Relaxed structures: LaY4Al5

Films of LaY4Al5 were cut with (110) or (101) faces. Each has the bulk's composition, and bare surfaces. Indices refer to the conventional cell of the ordered crystal (P4/mmm). The in-plane lattice was held at the bulk's, and all atoms relaxed.

The (110) surface of LaY4Al5 (P4/mmm), 10.2 Å film, relaxed in r2SCAN:
40
Lattice="18.2476 0 0 0 5.1536 0 0 0 20.6271" pbc="T T F"
Y 3.797 2.577 6.098
Y 14.451 2.577 6.098
La 0 2.577 6.216
Y 7.318 2.577 6.35
Y 10.93 2.577 6.35
Al 2.105 0 6.632
Al 5.474 0 6.615
Al 12.774 0 6.615
Al 16.142 0 6.632
Al 9.124 0 6.677
Al 2.091 2.577 8.671
Al 16.157 2.577 8.671
Al 5.425 2.577 8.754
Al 9.124 2.577 8.843
Al 12.823 2.577 8.754
Y 3.726 0 9.214
Y 7.277 0 9.198
Y 10.971 0 9.198
Y 14.522 0 9.214
La 0 0 9.252
La 0 2.577 11.375
Y 3.726 2.577 11.413
Y 7.277 2.577 11.429
Y 10.971 2.577 11.429
Y 14.522 2.577 11.413
Al 9.124 0 11.784
Al 5.425 0 11.873
Al 12.823 0 11.873
Al 2.091 0 11.956
Al 16.157 0 11.956
Al 2.105 2.577 13.995
Al 5.474 2.577 14.012
Al 9.124 2.577 13.95
Al 12.774 2.577 14.012
Al 16.142 2.577 13.995
Y 7.318 0 14.277
Y 10.93 0 14.277
La 0 0 14.411
Y 3.797 0 14.529
Y 14.451 0 14.529

The (110) surface of LaY4Al5 (P4/mmm), 10.2 Å film, relaxed in PBEsol:
40
Lattice="18.0751 0 0 0 5.0848 0 0 0 20.6271" pbc="T T F"
Y 3.751 2.542 6.16
Y 14.324 2.542 6.16
La 0 2.542 6.261
Y 7.247 2.542 6.38
Y 10.828 2.542 6.38
Al 2.062 0 6.694
Al 5.422 0 6.677
Al 9.038 0 6.733
Al 12.653 0 6.677
Al 16.014 0 6.694
Al 2.044 2.542 8.689
Al 16.031 2.542 8.689
Al 5.389 2.542 8.765
Al 9.038 2.542 8.841
Al 12.686 2.542 8.765
Y 3.687 0 9.24
Y 7.213 0 9.221
Y 10.862 0 9.221
Y 14.388 0 9.24
La 0 0 9.276
La 0 2.542 11.351
Y 3.687 2.542 11.387
Y 7.213 2.542 11.406
Y 10.862 2.542 11.406
Y 14.388 2.542 11.387
Al 9.038 0 11.786
Al 2.044 0 11.938
Al 5.389 0 11.862
Al 12.686 0 11.862
Al 16.031 0 11.938
Al 2.062 2.542 13.933
Al 5.422 2.542 13.95
Al 9.038 2.542 13.894
Al 12.653 2.542 13.95
Al 16.014 2.542 13.933
Y 7.247 0 14.247
Y 10.828 0 14.247
La 0 0 14.367
Y 3.751 0 14.467
Y 14.324 0 14.467

The (101) surface of LaY4Al5 (P4/mmm), 10.6 Å film, relaxed in r2SCAN:
30
Lattice="18.608 0 0 0 3.6441 0 0 0 22.8914" pbc="T T F"
Y 10.554 0 6.6
Al 1.797 1.822 6.732
Y 14.098 0 7.242
Al 5.104 1.822 7.356
La 17.974 0 7.578
Al 8.389 1.822 7.582
Al 12.091 1.822 8.637
Y 3.121 0 8.72
Al 15.61 1.822 9.132
Y 6.563 0 9.28
Al 0.856 1.822 9.823
Y 9.929 0 9.955
Y 13.578 0 10.809
Al 4.492 1.822 10.852
La 17.191 0 11.446
Al 7.888 1.822 11.446
Al 11.283 1.822 12.04
Y 2.197 0 12.082
Y 5.846 0 12.937
Al 14.919 1.822 13.068
Y 9.212 0 13.612
Al 0.165 1.822 13.759
Y 12.654 0 14.172
Al 3.684 1.822 14.254
La 16.409 0 15.313
Al 7.386 1.822 15.31
Al 10.67 1.822 15.535
Y 1.677 0 15.65
Al 13.978 1.822 16.159
Y 5.221 0 16.291

The (101) surface of LaY4Al5 (P4/mmm), 10.6 Å film, relaxed in PBEsol:
30
Lattice="18.4293 0 0 0 3.5955 0 0 0 22.8914" pbc="T T F"
Y 10.489 0 6.649
Al 1.84 1.798 6.739
Y 13.992 0 7.28
Al 5.018 1.798 7.385
La 17.823 0 7.63
Al 8.308 1.798 7.641
Al 11.985 1.798 8.67
Y 3.064 0 8.766
Al 15.504 1.798 9.159
Y 6.472 0 9.317
Al 0.825 1.798 9.876
Y 9.833 0 9.959
Y 13.469 0 10.795
Al 4.42 1.798 10.882
La 17.026 0 11.446
Al 7.812 1.798 11.446
Al 11.203 1.798 12.009
Y 2.154 0 12.097
Y 5.791 0 12.932
Al 14.799 1.798 13.015
Y 9.151 0 13.574
Al 0.12 1.798 13.732
Y 12.56 0 14.125
Al 3.638 1.798 14.221
La 16.23 0 15.261
Al 7.316 1.798 15.25
Al 10.605 1.798 15.506
Y 1.631 0 15.611
Y 5.135 0 16.243
Al 13.783 1.798 16.152
